Relaxed structures: LiZnPS4

Biaxial strain was applied to LiZnPS4 in the (001) plane. Positive strain is tensile. The atoms and the rest of the lattice relaxed, so that the only stress is the imposed one.

LiZnPS4 (I-4), -1.5% biaxial strain in the (001) plane, relaxed in PBEsol (VASP):
{"group": "I-4", "cell": {"a": 5.637, "c": 9.062}, "sites": [["Li", "2b", 0, 0, 0.5], ["P", "2c", 0, 0.5, 0.25], ["S", "8g", 0.2168, 0.7289, 0.1368], ["Zn", "2a", 0, 0, 0]]}

LiZnPS4 (I-4), -1.5% biaxial strain in the (001) plane, relaxed in LDA (SIESTA):
{"group": "I-4", "cell": {"a": 5.513, "c": 9.052}, "sites": [["Li", "2b", 0, 0, 0.5], ["P", "2c", 0, 0.5, 0.25], ["S", "8g", 0.2285, 0.7343, 0.1396], ["Zn", "2a", 0, 0, 0]]}

LiZnPS4 (I-4), -3% biaxial strain in the (001) plane, relaxed in PBEsol (VASP):
{"group": "I-4", "cell": {"a": 5.552, "c": 9.233}, "sites": [["Li", "2b", 0, 0, 0.5], ["P", "2c", 0, 0.5, 0.25], ["S", "8g", 0.2203, 0.7307, 0.1379], ["Zn", "2a", 0, 0, 0]]}

LiZnPS4 (I-4), -3% biaxial strain in the (001) plane, relaxed in LDA (SIESTA):
{"group": "I-4", "cell": {"a": 5.429, "c": 9.238}, "sites": [["Li", "2b", 0, 0, 0.5], ["P", "2c", 0, 0.5, 0.25], ["S", "8g", 0.2318, 0.736, 0.1404], ["Zn", "2a", 0, 0, 0]]}

LiZnPS4 (I-4), -4.5% biaxial strain in the (001) plane, relaxed in PBEsol (VASP):
{"group": "I-4", "cell": {"a": 5.466, "c": 9.406}, "sites": [["Li", "2b", 0, 0, 0.5], ["P", "2c", 0, 0.5, 0.25], ["S", "8g", 0.2239, 0.7326, 0.139], ["Zn", "2a", 0, 0, 0]]}

LiZnPS4 (I-4), -4.5% biaxial strain in the (001) plane, relaxed in LDA (SIESTA):
{"group": "I-4", "cell": {"a": 5.345, "c": 9.425}, "sites": [["Li", "2b", 0, 0, 0.5], ["P", "2c", 0, 0.5, 0.25], ["S", "8g", 0.2351, 0.7378, 0.1411], ["Zn", "2a", 0, 0, 0]]}

LiZnPS4 (I-4), -4.5% biaxial strain in the (001) plane, other dimensions held, relaxed in PBEsol (VASP):
{"group": "I-4", "cell": {"a": 5.466, "c": 8.892}, "sites": [["Li", "2b", 0, 0, 0.5], ["P", "2c", 0, 0.5, 0.25], ["S", "8g", 0.2289, 0.7344, 0.1396], ["Zn", "2a", 0, 0, 0]]}

LiZnPS4 (I-4), -4.5% biaxial strain in the (001) plane, other dimensions held, relaxed in LDA (SIESTA):
{"group": "I-4", "cell": {"a": 5.345, "c": 8.861}, "sites": [["Li", "2b", 0, 0, 0.5], ["P", "2c", 0, 0.5, 0.25], ["S", "8g", 0.2399, 0.2595, 0.3578], ["Zn", "2a", 0, 0, 0]]}
